Relaxed structures: Na8Ca4Ge4ICl23

A second I atom was put on Cl sites at different distances from the first, in I-doped Na2CaGeCl6. All runs used one cell of 40 atoms, in which the atoms and the lattice relaxed.

Na8Ca4Ge4ICl23 (P1), relaxed in HSE06:
40
Lattice="7.0941 4.057 -6.3143 -6.9695 4.0201 -6.1977 -0.0304 8.0715 6.2525" pbc="T T T"
Na -3.432 6.019 -9.306
Na 3.58 6.103 -9.323
Cl -0.866 5.951 -8.224
Cl 2.38 8.368 -8.248
Cl -1.197 9.958 -8.213
Ge 0.101 8.107 -6.921
Na 3.578 10.1 -6.275
Na 0.081 4.1 -6.162
Na -3.443 10.061 -6.214
Cl 4.553 3.86 -5.176
Cl 1.361 6.292 -5.221
Cl -2.02 7.882 -5.174
Cl 5.042 7.952 -5.218
Cl 1.028 9.957 -5.175
Cl -2.538 3.892 -5.071
Cl -5.841 6.33 -5.078
Cl -2.279 12.366 -5.144
Cl 1.379 14.206 -5
Ca 3.643 6.025 -3.785
Ca 0.121 12.185 -3.821
Ca -3.483 6.086 -3.724
Na 0.205 7.78 -3.274
Cl -0.939 1.956 -1.967
Cl 2.389 4.303 -2.007
Cl -1.365 5.895 -1.951
Cl 2.69 7.951 -2.044
Cl 5.849 10.376 -2.023
Cl 2.196 12.003 -1.979
Cl -4.49 7.953 -1.901
I -1.193 10.093 -1.923
Cl -4.892 11.973 -1.918
Ge 0.013 4.047 -0.578
Ge 3.567 10.107 -0.627
Ge -3.634 10.087 -0.46
Na -0.041 0.065 -0.037
Cl 0.945 5.938 1.12
Cl 1.454 9.98 1.137
Cl -2.485 8.318 1.253
Ca -0.037 8.112 2.482
Na -0.014 4.089 3.148

Na8Ca4Ge4ICl23 (P1), relaxed in PBEsol:
40
Lattice="7.031 4.0155 -6.2113 -6.9075 3.9816 -6.0949 -0.0324 7.9919 6.1498" pbc="T T T"
Na -3.397 5.955 -9.145
Na 3.554 6.043 -9.148
Cl -0.845 5.882 -8.086
Cl 2.365 8.293 -8.116
Cl -1.21 9.867 -8.065
Ge 0.104 8.009 -6.8
Na 3.547 9.99 -6.157
Na 0.068 4.048 -6.053
Na -3.393 9.963 -6.098
Cl 1.368 6.239 -5.172
Cl 4.504 3.823 -5.075
Cl -1.986 7.781 -5.102
Cl 4.996 7.868 -5.13
Cl 1.014 9.844 -5.077
Cl -2.523 3.856 -4.985
Cl -5.778 6.276 -4.998
Cl -2.255 12.248 -5.05
Cl 1.367 14.077 -4.906
Ca 0.121 12.055 -3.763
Ca -3.453 6.027 -3.657
Ca 3.619 5.977 -3.728
Na 0.21 7.702 -3.22
Cl -0.904 1.952 -1.962
Cl 2.339 4.275 -1.983
Cl 2.667 7.881 -2.006
Cl 5.789 10.288 -2.004
Cl -1.354 5.847 -1.913
Cl -4.453 7.873 -1.858
I -1.2 9.992 -1.908
Cl -4.863 11.845 -1.89
Cl 2.166 11.871 -1.941
Ge 0.033 4.019 -0.584
Ge 3.522 10.003 -0.624
Ge -3.627 9.987 -0.442
Na -0.054 0.076 -0.036
Cl 0.947 5.88 1.097
Cl 1.446 9.867 1.099
Cl -2.479 8.241 1.244
Ca -0.044 8.027 2.426
Na -0.024 4.046 3.101

Na8Ca4Ge4ICl23 (P1), relaxed in r2SCAN:
40
Lattice="7.0434 4.0279 -6.2838 -6.9219 3.9891 -6.1716 -0.0272 8.0215 6.2307" pbc="T T T"
Na 3.554 6.06 -9.306
Cl -0.877 5.907 -8.18
Cl 2.379 8.292 -8.2
Cl -1.186 9.912 -8.161
Ge 0.105 8.043 -6.891
Na 3.558 10.028 -6.26
Na 0.07 4.068 -6.151
Na -3.411 9.993 -6.202
Cl 1.357 6.226 -5.207
Cl 4.991 7.918 -5.179
Cl 4.542 3.834 -5.136
Cl -2.017 7.835 -5.148
Cl 1.046 9.883 -5.131
Cl -2.27 12.261 -5.104
Cl -2.501 3.865 -5.038
Cl -5.812 6.261 -5.045
Cl 1.353 14.14 -4.95
Ca 3.624 5.989 -3.762
Ca 0.123 12.097 -3.795
Ca -3.462 6.044 -3.701
Na 0.202 7.731 -3.296
Na -3.431 13.995 -3.064
Cl -0.946 1.949 -1.96
Cl 2.376 4.256 -1.992
Cl 2.645 7.902 -2.024
Cl 5.823 10.292 -2.002
Cl 2.19 11.94 -1.95
Cl -1.34 5.876 -1.936
Cl -4.485 7.895 -1.879
I -1.182 10.002 -1.904
Cl -4.846 11.909 -1.899
Ge 0.022 4.023 -0.58
Ge 3.539 10.04 -0.62
Ge -3.618 10.019 -0.453
Na -0.045 0.068 -0.058
Cl 0.97 5.903 1.126
Cl 1.434 9.934 1.145
Cl -2.486 8.237 1.271
Ca -0.038 8.057 2.475
Na -0.018 4.062 3.106

Na8Ca4Ge4ICl23 (P1), relaxed in r2SCAN+rVV10:
40
Lattice="6.9908 3.9953 -6.2366 -6.872 3.9565 -6.1273 -0.0259 7.9648 6.1904" pbc="T T T"
Na 3.525 6.01 -9.244
Cl -0.886 5.853 -8.113
Cl 2.377 8.215 -8.132
Cl -1.172 9.862 -8.088
Ge 0.107 7.975 -6.844
Na -3.382 9.916 -6.163
Na 0.059 4.033 -6.11
Cl 1.351 6.163 -5.179
Cl 4.527 3.802 -5.089
Cl -2.009 7.783 -5.113
Cl 4.944 7.875 -5.137
Cl 1.057 9.801 -5.08
Cl -2.468 3.834 -4.995
Cl -5.783 6.194 -5
Cl -2.266 12.148 -5.05
Cl 1.329 14.058 -4.892
Ca 0.121 11.998 -3.763
Ca 3.604 5.946 -3.733
Ca -3.439 5.998 -3.674
Na 0.201 7.673 -3.292
Na -3.402 13.887 -3.048
Cl -0.951 1.94 -1.951
Cl 2.366 4.209 -1.974
Cl 2.604 7.844 -2.001
Cl 5.792 10.203 -1.98
Cl -1.32 5.849 -1.918
Cl -4.47 7.836 -1.857
I -1.168 9.905 -1.876
Cl -4.804 11.834 -1.879
Cl 2.178 11.862 -1.921
Ge 0.028 3.995 -0.585
Ge 3.509 9.965 -0.614
Ge -3.605 9.945 -0.444
Na -0.049 0.071 -0.072
Na -3.457 5.956 0.018
Cl 0.989 5.863 1.123
Cl 1.418 9.88 1.146
Cl -2.485 8.157 1.28
Ca -0.039 7.998 2.452
Na -0.02 4.037 3.068

Na4Ca2Ge2ICl11 (P1), close pair, relaxed in HSE06:
40
Lattice="7.11 4.0512 -6.3045 -7.0882 4.0542 -6.2788 -0.0131 8.1191 6.3005" pbc="T T T"
Na -3.464 6.146 -9.38
Na 3.516 6.161 -9.193
Cl 2.215 8.386 -8.418
Cl -0.958 5.99 -8.267
Cl -1.355 9.967 -8.279
Ge -0.095 8.144 -6.949
Na 3.383 9.859 -6.472
Na 7.087 4.114 -6.283
Na 0.043 4.118 -6.217
Cl -2.123 7.936 -5.276
Cl -2.62 3.868 -5.154
Cl 4.522 3.899 -5.194
Cl 1.287 6.339 -5.215
Cl -5.974 6.405 -5.197
Cl 5.02 7.925 -5.231
Cl 0.888 10.006 -5.215
Cl -2.359 12.5 -5.191
Cl 1.331 14.299 -4.984
Ca -3.602 6.114 -3.823
Ca 3.576 6.07 -3.778
Ca 0.093 12.26 -3.829
Na 0.141 7.799 -3.23
Cl -1.47 5.825 -2.094
Cl -0.889 2.028 -1.954
Cl 2.359 4.316 -2.016
Cl -4.568 7.948 -2.011
Cl 2.667 7.983 -2.01
I -1.269 10.172 -1.968
Cl 6.055 10.438 -1.906
Cl 2.101 12.088 -1.911
Cl -4.87 12.274 -1.833
Ge -0.006 4.02 -0.61
Ge 3.584 10.157 -0.532
Ge -3.686 10.167 -0.446
Na 3.525 6.101 -0.005
Cl 1.545 10.038 1.121
Cl 1.049 5.98 1.213
I -2.538 8.174 1.295
Ca 0.247 8.11 2.65
Na 0.014 4.121 3.167

Na4Ca2Ge2ICl11 (P1), close pair, relaxed in PBEsol:
40
Lattice="7.038 4.0123 -6.2068 -7.007 4.0037 -6.1784 -0.0077 8.0223 6.1967" pbc="T T T"
Na -3.418 6.061 -9.254
Na 3.51 6.103 -9.043
Cl 2.164 8.304 -8.309
Cl -0.921 5.897 -8.129
Cl -1.343 9.866 -8.149
Ge -0.055 8.028 -6.842
Na 3.356 9.723 -6.362
Na 7.001 4.107 -6.176
Na -3.48 10.049 -6.167
Na 0.024 4.047 -6.083
Cl 1.309 6.284 -5.188
Cl -2.082 7.835 -5.169
Cl 4.473 3.876 -5.107
Cl -5.88 6.346 -5.104
Cl 4.981 7.849 -5.138
Cl 0.897 9.871 -5.128
Cl -2.296 12.343 -5.1
Cl -2.595 3.826 -5.041
Cl 1.327 14.14 -4.906
Ca -3.547 6.046 -3.767
Ca 0.104 12.103 -3.779
Ca 3.561 6.016 -3.725
Na 0.145 7.716 -3.2
Cl -0.865 1.995 -1.951
Cl 2.32 4.296 -1.984
Cl -1.45 5.769 -2.035
Cl -4.515 7.876 -1.961
Cl 2.653 7.928 -1.991
I -1.254 10.051 -1.943
Cl 5.959 10.323 -1.88
Cl 2.108 11.918 -1.881
Cl -4.817 12.093 -1.799
Ge 0.026 4.025 -0.602
Ge 3.561 10.052 -0.585
Ge -3.678 10.02 -0.456
Cl 1.521 9.91 1.105
Cl 1.016 5.905 1.158
I -2.52 8.048 1.284
Ca 0.23 8.034 2.596
Na -0.007 4.055 3.118

Na4Ca2Ge2ICl11 (P1), close pair, relaxed in r2SCAN:
40
Lattice="7.0583 4.0177 -6.2777 -7.0309 4.0147 -6.2494 -0.0108 8.0693 6.2874" pbc="T T T"
Na -3.432 6.085 -9.384
Na 3.504 6.114 -9.18
Cl 2.189 8.302 -8.381
Cl -0.961 5.941 -8.222
Cl -1.331 9.906 -8.236
Ge -0.084 8.063 -6.93
Na 3.36 9.775 -6.457
Na 0.024 4.072 -6.187
Cl 4.511 3.877 -5.169
Cl -5.937 6.335 -5.153
Cl 1.284 6.259 -5.203
Cl -2.118 7.884 -5.234
Cl 4.97 7.888 -5.193
Cl 0.918 9.926 -5.162
Cl -2.58 3.833 -5.104
Cl -2.335 12.381 -5.142
Cl 1.315 14.221 -4.92
Ca 3.554 6.028 -3.757
Ca -3.574 6.067 -3.803
Ca 0.099 12.16 -3.801
Na 0.135 7.755 -3.268
Cl -1.448 5.801 -2.073
Cl 2.353 4.265 -1.994
Cl -4.556 7.884 -1.976
Cl 2.624 7.937 -1.996
Cl -0.89 2.017 -1.948
I -1.257 10.079 -1.942
Cl 6.03 10.342 -1.87
Cl 2.101 12.017 -1.869
Cl -4.812 12.203 -1.788
Ge 0.007 4.004 -0.611
Ge 3.559 10.095 -0.537
Ge -3.662 10.068 -0.427
Na -0.02 0.072 0.004
Na 3.517 6.067 -0.014
Cl 1.521 9.987 1.138
Cl 1.076 5.943 1.228
I -2.523 8.075 1.322
Ca 0.257 8.06 2.659
Na 0 4.091 3.126

Na4Ca2Ge2ICl11 (P1), close pair, relaxed in r2SCAN+rVV10:
40
Lattice="7.0052 3.9842 -6.2321 -6.9719 3.9745 -6.2015 -0.0079 8.0082 6.2488" pbc="T T T"
Na -3.398 6.024 -9.34
Na 3.496 6.059 -9.121
Cl 2.174 8.218 -8.317
Cl -0.963 5.872 -8.152
Cl -1.309 9.851 -8.167
Ge -0.069 7.984 -6.879
Na 3.341 9.688 -6.416
Na 0.006 4.025 -6.134
Cl 1.278 6.193 -5.181
Cl -2.104 7.831 -5.181
Cl 4.496 3.853 -5.129
Cl -5.896 6.267 -5.096
Cl 4.928 7.848 -5.147
Cl 0.937 9.83 -5.113
Cl -2.315 12.252 -5.084
Cl -2.543 3.794 -5.046
Cl 1.303 14.119 -4.861
Ca -3.54 6.012 -3.777
Ca 0.098 12.048 -3.767
Ca 3.538 5.985 -3.73
Na 0.135 7.693 -3.266
Cl 2.347 4.223 -1.973
Cl -1.422 5.773 -2.044
Cl 2.585 7.889 -1.981
Cl -0.89 1.996 -1.941
Cl -4.534 7.824 -1.943
I -1.233 9.971 -1.907
Cl 5.995 10.24 -1.841
Cl 2.101 11.925 -1.836
Cl -4.755 12.109 -1.755
Ge 0.023 3.993 -0.606
Ge 3.534 10.022 -0.557
Ge -3.648 9.966 -0.422
Na -0.021 0.081 -0.004
Na 3.507 6.028 -0.02
Cl 1.5 9.924 1.14
Cl 1.084 5.893 1.214
I -2.512 7.977 1.335
Ca 0.258 8.005 2.644
Na -0.01 4.056 3.092

Na4Ca2Ge2ICl11 (P1), middle pair, relaxed in HSE06:
40
Lattice="7.096 4.0485 -6.312 -7.007 3.9937 -6.2473 0.0034 8.1792 6.3689" pbc="T T T"
Na 3.589 6.053 -9.36
Na -3.42 6.002 -9.3
Cl -0.831 5.937 -8.259
Cl 2.303 8.315 -8.259
Cl -1.192 9.95 -8.241
Ge 0.091 8.111 -7.008
Na 0.079 4.101 -6.194
Na 3.558 10.165 -6.239
Na -3.465 10.032 -6.086
Cl 1.372 6.271 -5.214
Cl -2.156 7.815 -5.207
Cl 5.042 7.96 -5.232
Cl 0.963 10.023 -5.207
Cl -2.615 3.851 -5.144
Cl -5.922 6.328 -5.108
Cl -2.262 12.433 -5.057
Cl 4.774 3.867 -5.025
Cl 1.421 14.259 -4.923
Ca 3.674 5.946 -3.813
Ca 0.155 12.231 -3.756
Ca -3.586 6.063 -3.73
Na -0.086 7.768 -3.454
Cl -0.917 1.979 -1.963
Cl 2.442 4.311 -1.968
Cl -1.459 5.843 -1.985
I 2.549 8.176 -1.961
Cl -4.497 7.952 -1.906
Cl 5.92 10.496 -1.916
Cl -4.859 12.039 -1.864
Cl 2.229 12.117 -1.87
I -1.157 10.15 -1.837
Ge -0.022 4.043 -0.554
Ge -3.605 10.159 -0.386
Ge 3.667 10.307 -0.433
Na 0.044 0.057 -0.065
Cl 0.915 5.999 1.207
Cl -2.436 8.395 1.33
Cl 1.525 10.156 1.31
Ca 0.032 8.21 2.565
Na -0.006 4.183 3.219

Na4Ca2Ge2ICl11 (P1), middle pair, relaxed in PBEsol:
40
Lattice="7.0209 4.0068 -6.1961 -6.9369 3.9514 -6.1378 0.0064 8.0995 6.2583" pbc="T T T"
Na 3.565 6.006 -9.18
Na -3.389 5.924 -9.114
Cl -0.822 5.851 -8.104
Cl 2.313 8.244 -8.1
Cl -1.238 9.863 -8.064
Ge 0.079 8.002 -6.856
Na 0.045 4.048 -6.057
Na 3.517 10.023 -6.104
Na -3.387 9.959 -5.973
Cl 1.362 6.229 -5.166
Cl -2.115 7.7 -5.171
Cl 4.981 7.879 -5.107
Cl 0.923 9.898 -5.112
Cl -2.591 3.819 -5.045
Cl -5.841 6.277 -5.007
Cl 4.724 3.823 -4.902
Cl -2.232 12.313 -4.946
Cl 1.4 14.116 -4.828
Ca 3.636 5.915 -3.748
Ca -3.534 5.986 -3.663
Ca 0.156 12.096 -3.679
Na -0.081 7.695 -3.398
Na 6.988 8.136 -3.032
Cl -0.87 1.963 -1.972
Cl 2.363 4.285 -1.929
Cl -1.423 5.807 -1.939
Cl -4.441 7.89 -1.862
I 2.51 8.11 -1.925
Cl 5.854 10.409 -1.887
Cl -4.816 11.873 -1.864
I -1.134 10.03 -1.797
Cl 2.206 11.999 -1.813
Ge 0.026 4.038 -0.566
Ge -3.598 10.016 -0.393
Ge 3.629 10.231 -0.412
Na 0.046 0.08 -0.073
Cl 0.914 5.934 1.154
Cl -2.438 8.289 1.313
Cl 1.523 10.063 1.292
Ca 0.02 8.129 2.494

Na4Ca2Ge2ICl11 (P1), middle pair, relaxed in r2SCAN:
40
Lattice="7.0405 4.0128 -6.2821 -6.9639 3.9698 -6.2236 -0.0006 8.1232 6.3446" pbc="T T T"
Na 3.559 6.015 -9.351
Na -3.4 5.955 -9.299
Cl -0.85 5.892 -8.213
Cl 2.3 8.237 -8.208
Cl -1.195 9.893 -8.191
Ge 0.078 8.037 -6.982
Na 0.053 4.061 -6.172
Na 3.526 10.077 -6.221
Na -3.434 9.974 -6.076
Cl 1.358 6.199 -5.197
Cl -2.165 7.762 -5.198
Cl 4.982 7.914 -5.194
Cl 0.963 9.953 -5.167
Cl -2.579 3.834 -5.109
Cl -5.896 6.271 -5.073
Cl 4.769 3.833 -4.978
Cl -2.264 12.328 -5.019
Cl 1.375 14.192 -4.875
Ca 3.647 5.904 -3.792
Ca -3.565 6.016 -3.71
Ca 0.146 12.14 -3.733
Na -0.084 7.729 -3.485
Cl -0.927 1.967 -1.955
Cl -1.43 5.834 -1.971
Cl 2.422 4.256 -1.947
Cl -4.5 7.905 -1.887
I 2.507 8.124 -1.948
Cl 5.881 10.398 -1.892
Cl -4.825 11.961 -1.855
I -1.167 10.054 -1.827
Cl 2.211 12.053 -1.842
Ge -0.011 4.023 -0.564
Ge -3.61 10.078 -0.397
Ge 3.637 10.244 -0.436
Na 0.046 0.066 -0.084
Cl 0.934 5.963 1.207
Cl -2.448 8.3 1.348
Cl 1.489 10.108 1.324
Ca 0.017 8.155 2.552
Na -0.02 4.146 3.168

Na4Ca2Ge2ICl11 (P1), middle pair, relaxed in r2SCAN+rVV10:
40
Lattice="6.983 3.9781 -6.2288 -6.9156 3.9419 -6.1764 -0.0018 8.0632 6.296" pbc="T T T"
Na 3.532 5.971 -9.285
Na -3.381 5.906 -9.23
Cl -0.873 5.829 -8.135
Cl 2.31 8.16 -8.126
Cl -1.208 9.844 -8.105
Ge 0.068 7.963 -6.919
Na 3.494 9.981 -6.174
Na 0.029 4.021 -6.123
Na -3.391 9.915 -6.037
Cl 1.337 6.142 -5.168
Cl -2.154 7.704 -5.179
Cl -2.543 3.806 -5.061
Cl 4.927 7.872 -5.132
Cl 0.955 9.869 -5.124
Cl -5.858 6.214 -5.025
Cl -2.264 12.222 -4.966
Cl 4.754 3.8 -4.914
Cl 1.34 14.112 -4.817
Ca 3.619 5.873 -3.762
Ca -3.535 5.962 -3.68
Ca 0.138 12.044 -3.697
Na -0.085 7.679 -3.476
Cl -0.928 1.95 -1.956
Cl 2.391 4.212 -1.922
Cl -1.399 5.822 -1.948
Cl -4.488 7.853 -1.866
I 2.459 8.068 -1.922
Cl 5.845 10.3 -1.872
Cl -4.788 11.871 -1.853
I -1.163 9.953 -1.806
Cl 2.193 11.977 -1.811
Ge 0.013 4.011 -0.572
Ge -3.611 9.986 -0.403
Ge 3.606 10.178 -0.425
Na 0.045 0.076 -0.103
Cl 0.953 5.913 1.188
Cl -2.46 8.207 1.346
Cl 1.47 10.054 1.322
Ca 0.005 8.091 2.518
Na -0.032 4.107 3.128

Na4Ca2Ge2ICl11 (P1), far pair, relaxed in HSE06:
40
Lattice="7.1673 4.146 -6.3835 -6.9928 4.057 -6.2439 -0.0111 8.0884 6.2399" pbc="T T T"
Na 3.675 6.196 -9.301
Cl 2.451 8.525 -8.3
Cl -1.117 10.089 -8.303
Cl -0.892 5.83 -8.218
Ge 0.188 8.226 -6.987
Na 3.668 10.23 -6.363
Na -3.381 10.137 -6.325
Na 0.057 4.18 -6.131
Cl 1.481 6.372 -5.351
Cl 4.588 3.974 -5.289
Cl 5.16 8.06 -5.316
Cl 1.059 9.952 -5.308
Cl -1.963 7.94 -5.21
Cl -2.54 3.943 -5.087
Cl -5.824 6.448 -5.144
Cl -2.3 12.342 -5.124
I 1.277 14.37 -5.121
Ca 3.744 6.125 -3.844
Ca -3.478 6.151 -3.776
Ca -0.023 12.021 -3.75
Na 0.261 7.703 -3.354
Na -3.412 14.157 -3.129
Cl 5.874 10.603 -2.244
Cl -0.898 2.093 -2.142
Cl 2.454 4.407 -2.075
Cl 2.747 8.037 -2.143
Cl -4.923 12.066 -2.058
Cl -1.362 5.927 -1.975
Cl 2.302 11.982 -2.036
Cl -4.478 8.015 -1.938
I -0.98 9.928 -1.79
Ge 3.587 10.237 -0.716
Ge 0.071 4.159 -0.588
Ge -3.598 10.136 -0.519
Na -0.179 0.317 -0.241
Cl 0.975 5.998 1.033
Cl 1.564 10.099 1.069
Cl -2.526 8.4 1.203
Ca 0.004 8.209 2.373
Na -0.011 4.166 3.186

Na4Ca2Ge2ICl11 (P1), far pair, relaxed in PBEsol:
40
Lattice="7.0918 4.0918 -6.2815 -6.9172 4.0107 -6.1374 -0.0179 7.9978 6.1422" pbc="T T T"
Na -3.364 6.012 -9.206
Na 3.637 6.107 -9.13
Cl 2.439 8.416 -8.176
Cl -1.138 9.953 -8.158
Cl -0.862 5.797 -8.065
Ge 0.16 8.058 -6.882
Na -3.332 10.016 -6.2
Na 3.608 10.103 -6.236
Na 0.081 4.092 -6.019
Cl 1.477 6.293 -5.296
Cl 4.537 3.909 -5.153
Cl -1.931 7.815 -5.158
Cl 5.089 7.949 -5.226
Cl 1.046 9.828 -5.175
Cl -5.747 6.375 -5.073
Cl -2.252 12.241 -5.055
Cl -2.514 3.899 -5.019
I 1.231 14.247 -5.011
Ca 3.708 6.069 -3.787
Ca -3.446 6.065 -3.703
Ca 0.021 11.875 -3.685
Na 0.27 7.647 -3.32
Cl -0.843 2.113 -2.158
Cl 5.805 10.48 -2.19
Cl 2.373 4.368 -2.051
Cl 2.72 7.948 -2.078
Cl -4.874 11.913 -2.012
Cl 2.246 11.856 -1.988
Cl -1.338 5.885 -1.942
Cl -4.436 7.919 -1.905
I -1.008 9.824 -1.764
Ge 3.57 10.073 -0.686
Ge 0.088 4.12 -0.616
Ge -3.603 10.045 -0.509
Na -0.215 0.351 -0.235
Cl 0.99 5.928 1.037
Cl 1.552 9.939 1.05
Cl -2.517 8.301 1.218
Ca -0.016 8.094 2.318
Na -0.019 4.101 3.124

Na4Ca2Ge2ICl11 (P1), far pair, relaxed in r2SCAN:
40
Lattice="7.1151 4.119 -6.3479 -6.9468 4.0251 -6.2181 -0.0038 8.0374 6.2141" pbc="T T T"
Na 3.643 6.149 -9.276
Cl 2.45 8.453 -8.25
Cl -1.102 10.043 -8.254
Cl -0.907 5.788 -8.162
Ge 0.192 8.162 -6.964
Na -3.355 10.064 -6.31
Na 0.052 4.142 -6.105
Cl 1.482 6.306 -5.339
Cl 5.101 8.025 -5.278
Cl 1.076 9.878 -5.261
Cl 4.577 3.945 -5.241
Cl -1.966 7.896 -5.183
Cl -5.797 6.373 -5.11
Cl -2.291 12.235 -5.079
I 1.236 14.289 -5.082
Cl -2.511 3.913 -5.047
Ca -3.458 6.109 -3.756
Ca 3.725 6.095 -3.821
Ca -0.014 11.924 -3.716
Na 0.259 7.666 -3.383
Na -3.375 14.068 -3.139
Cl 5.845 10.529 -2.221
Cl -0.893 2.103 -2.146
Cl 2.436 4.36 -2.063
Cl 2.703 7.984 -2.116
Cl -1.332 5.902 -1.966
Cl 2.293 11.919 -2.007
Cl -4.874 11.995 -2.04
Cl -4.47 7.957 -1.919
I -0.968 9.836 -1.76
Ge 3.572 10.166 -0.705
Ge 0.082 4.136 -0.605
Ge -3.594 10.073 -0.518
Na -0.183 0.327 -0.261
Na -3.47 6.044 0.014
Cl 1.003 5.964 1.041
Cl 1.556 10.054 1.086
Cl -2.522 8.316 1.229
Ca 0.007 8.156 2.353
Na -0.009 4.142 3.129

Na4Ca2Ge2ICl11 (P1), far pair, relaxed in r2SCAN+rVV10:
40
Lattice="7.0597 4.0827 -6.2932 -6.8989 3.9925 -6.1696 -0.0032 7.9794 6.1697" pbc="T T T"
Na 3.601 6.087 -9.197
Cl 2.448 8.37 -8.182
Cl -1.099 9.986 -8.177
Cl -0.918 5.743 -8.077
Ge 0.178 8.072 -6.918
Na -3.332 9.986 -6.264
Na 0.054 4.093 -6.052
Cl 1.472 6.242 -5.313
Cl 4.562 3.907 -5.175
Cl -1.957 7.844 -5.153
Cl 5.046 7.981 -5.229
Cl 1.083 9.793 -5.198
Cl -5.771 6.302 -5.068
Cl -2.485 3.877 -5.009
Cl -2.284 12.132 -5.026
I 1.2 14.198 -5.02
Ca 3.704 6.056 -3.792
Ca -3.44 6.06 -3.727
Ca -0.003 11.815 -3.673
Na 0.259 7.619 -3.381
Na -3.348 13.968 -3.112
Cl 5.806 10.433 -2.189
Cl -0.893 2.105 -2.142
Cl 2.663 7.925 -2.082
Cl 2.414 4.314 -2.045
Cl -1.309 5.873 -1.958
Cl 2.272 11.839 -1.975
Cl -4.836 11.918 -2.011
Cl -4.458 7.895 -1.903
I -0.959 9.737 -1.72
Ge 3.558 10.069 -0.687
Ge 0.089 4.106 -0.619
Ge -3.589 10.011 -0.512
Na -0.193 0.333 -0.271
Na -3.451 6.003 0.007
Cl 1.026 5.923 1.045
Cl 1.546 9.99 1.101
Cl -2.529 8.235 1.245
Ca -0.002 8.093 2.322
Na -0.009 4.11 3.086
